Relaxed structures: TaNb2W3

Films of TaNb2W3 with (110) faces were cut to different thicknesses. Each has the bulk's composition, and bare surfaces. The in-plane lattice was held at the bulk's, and all atoms relaxed.

TaNb2W3 (P4/mmm), relaxed in r2SCAN:
{"group": "P4/mmm", "cell": {"a": 3.226, "c": 9.683}, "sites": [["Nb", "2g", 0, 0, 0.3331], ["Ta", "1a", 0, 0, 0], ["W", "1d", 0.5, 0.5, 0.5], ["W", "2h", 0.5, 0.5, 0.1669]]}

TaNb2W3 (P4/mmm), relaxed in PBEsol:
{"group": "P4/mmm", "cell": {"a": 3.205, "c": 9.621}, "sites": [["Nb", "2g", 0, 0, 0.3333], ["Ta", "1a", 0, 0, 0], ["W", "1d", 0.5, 0.5, 0.5], ["W", "2h", 0.5, 0.5, 0.167]]}

TaNb2W3 (P4/mmm), relaxed in r2SCAN+SOC:
{"group": "P4/mmm", "cell": {"a": 3.226, "c": 9.688}, "sites": [["Nb", "2g", 0, 0, 0.3331], ["Ta", "1a", 0, 0, 0], ["W", "1d", 0.5, 0.5, 0.5], ["W", "2h", 0.5, 0.5, 0.1669]]}

The (110) surface of TaNb2W3 (P4/mmm), 4.5 Å film, relaxed in r2SCAN:
12
Lattice="9.6834 0 0 0 4.5624 0 0 0 15.2667" pbc="T T F"
Ta 0 2.281 6.543
Nb 3.195 2.281 6.462
Nb 6.488 2.281 6.462
W 1.618 0 6.621
W 8.065 0 6.621
W 4.842 0 6.715
W 1.618 2.281 8.646
W 4.842 2.281 8.552
W 8.065 2.281 8.646
Ta 0 0 8.723
Nb 3.195 0 8.805
Nb 6.488 0 8.805

The (110) surface of TaNb2W3 (P4/mmm), 4.5 Å film, relaxed in PBEsol:
12
Lattice="9.6214 0 0 0 4.5332 0 0 0 15.2667" pbc="T T F"
Ta 0 2.267 6.542
Nb 3.192 2.267 6.502
Nb 6.43 2.267 6.502
W 1.607 0 6.621
W 8.015 0 6.621
W 4.811 0 6.667
W 1.607 2.267 8.646
W 4.811 2.267 8.599
W 8.015 2.267 8.646
Ta 0 0 8.725
Nb 3.192 0 8.765
Nb 6.43 0 8.765

The (110) surface of TaNb2W3 (P4/mmm), 4.5 Å film, relaxed in r2SCAN+SOC:
12
Lattice="9.6876 0 0 0 4.5624 0 0 0 15.2667" pbc="T T F"
Nb 3.185 2.281 6.441
Nb 6.503 2.281 6.441
Ta 0 2.281 6.538
W 1.621 0 6.632
W 8.066 0 6.632
W 4.844 0 6.748
W 4.844 2.281 8.518
W 1.621 2.281 8.634
W 8.066 2.281 8.634
Ta 0 0 8.729
Nb 3.185 0 8.825
Nb 6.503 0 8.825

The (110) surface of TaNb2W3 (P4/mmm), 6.8 Å film, relaxed in r2SCAN:
18
Lattice="9.6834 0 0 0 4.5624 0 0 0 17.5334" pbc="T T F"
W 1.607 0 6.536
W 8.076 0 6.536
Ta 0 2.281 6.523
Nb 3.219 2.281 6.485
Nb 6.464 2.281 6.485
W 4.842 0 6.558
Ta 0 0 8.767
Nb 3.225 0 8.767
Nb 6.458 0 8.767
W 1.621 2.281 8.767
W 4.842 2.281 8.767
W 8.063 2.281 8.767
W 1.607 0 10.997
W 4.842 0 10.975
W 8.076 0 10.997
Ta 0 2.281 11.01
Nb 3.219 2.281 11.049
Nb 6.464 2.281 11.049

The (110) surface of TaNb2W3 (P4/mmm), 6.8 Å film, relaxed in PBEsol:
18
Lattice="9.6214 0 0 0 4.5332 0 0 0 17.5334" pbc="T T F"
Ta 0 2.267 6.531
Nb 3.202 2.267 6.501
Nb 6.42 2.267 6.501
W 1.599 0 6.554
W 4.811 0 6.574
W 8.022 0 6.554
Ta 0 0 8.767
Nb 3.205 0 8.767
Nb 6.417 0 8.767
W 1.611 2.267 8.767
W 4.811 2.267 8.767
W 8.011 2.267 8.767
W 1.599 0 10.979
W 4.811 0 10.959
W 8.022 0 10.979
Ta 0 2.267 11.003
Nb 3.202 2.267 11.033
Nb 6.42 2.267 11.033

The (110) surface of TaNb2W3 (P4/mmm), 6.8 Å film, relaxed in r2SCAN+SOC:
18
Lattice="9.6876 0 0 0 4.5624 0 0 0 17.5334" pbc="T T F"
W 1.608 0 6.542
W 8.08 0 6.542
Ta 0 2.281 6.529
Nb 3.221 2.281 6.484
Nb 6.466 2.281 6.484
W 4.844 0 6.565
Ta 0 0 8.767
Nb 3.226 0 8.767
Nb 6.461 0 8.767
W 1.621 2.281 8.767
W 4.844 2.281 8.767
W 8.066 2.281 8.767
W 1.608 0 10.991
W 4.844 0 10.969
W 8.08 0 10.991
Ta 0 2.281 11.005
Nb 3.221 2.281 11.049
Nb 6.466 2.281 11.049

The (110) surface of TaNb2W3 (P4/mmm), 9.1 Å film, relaxed in r2SCAN:
24
Lattice="9.6834 0 0 0 4.5624 0 0 0 19.8001" pbc="T T F"
Ta 0 2.281 6.538
Nb 3.22 2.281 6.487
Nb 6.464 2.281 6.487
W 1.612 0 6.556
W 4.842 0 6.579
W 8.071 0 6.556
W 1.621 2.281 8.743
W 4.842 2.281 8.733
W 8.062 2.281 8.743
Ta 0 0 8.757
Nb 3.226 0 8.754
Nb 6.458 0 8.754
Ta 0 2.281 11.043
Nb 3.226 2.281 11.046
Nb 6.458 2.281 11.046
W 1.621 0 11.057
W 4.842 0 11.067
W 8.062 0 11.057
W 1.612 2.281 13.244
W 4.842 2.281 13.221
W 8.071 2.281 13.244
Ta 0 0 13.262
Nb 3.22 0 13.313
Nb 6.464 0 13.313

The (110) surface of TaNb2W3 (P4/mmm), 9.1 Å film, relaxed in PBEsol:
24
Lattice="9.6214 0 0 0 4.5332 0 0 0 19.8001" pbc="T T F"
Nb 3.202 2.267 6.515
Nb 6.42 2.267 6.515
W 1.605 0 6.581
W 4.811 0 6.6
W 8.016 0 6.581
Ta 0 2.267 6.553
W 4.811 2.267 8.744
Ta 0 0 8.763
Nb 3.206 0 8.761
Nb 6.415 0 8.761
W 1.612 2.267 8.752
W 8.01 2.267 8.752
W 1.612 0 11.048
W 8.01 0 11.048
Ta 0 2.267 11.037
Nb 3.206 2.267 11.039
Nb 6.415 2.267 11.039
W 4.811 0 11.056
Ta 0 0 13.248
W 1.605 2.267 13.219
W 4.811 2.267 13.2
W 8.016 2.267 13.219
Nb 3.202 0 13.285
Nb 6.42 0 13.285

The (110) surface of TaNb2W3 (P4/mmm), 9.1 Å film, relaxed in r2SCAN+SOC:
24
Lattice="9.6876 0 0 0 4.5624 0 0 0 19.8001" pbc="T T F"
Ta 0 2.281 6.543
Nb 3.222 2.281 6.488
Nb 6.466 2.281 6.488
W 1.613 0 6.56
W 4.844 0 6.58
W 8.075 0 6.56
W 1.621 2.281 8.746
W 4.844 2.281 8.736
W 8.066 2.281 8.746
Ta 0 0 8.759
Nb 3.228 0 8.756
Nb 6.46 0 8.756
Ta 0 2.281 11.041
Nb 3.228 2.281 11.044
Nb 6.46 2.281 11.044
W 1.621 0 11.054
W 4.844 0 11.064
W 8.066 0 11.054
W 1.613 2.281 13.24
W 4.844 2.281 13.22
W 8.075 2.281 13.24
Ta 0 0 13.257
Nb 3.222 0 13.312
Nb 6.466 0 13.312
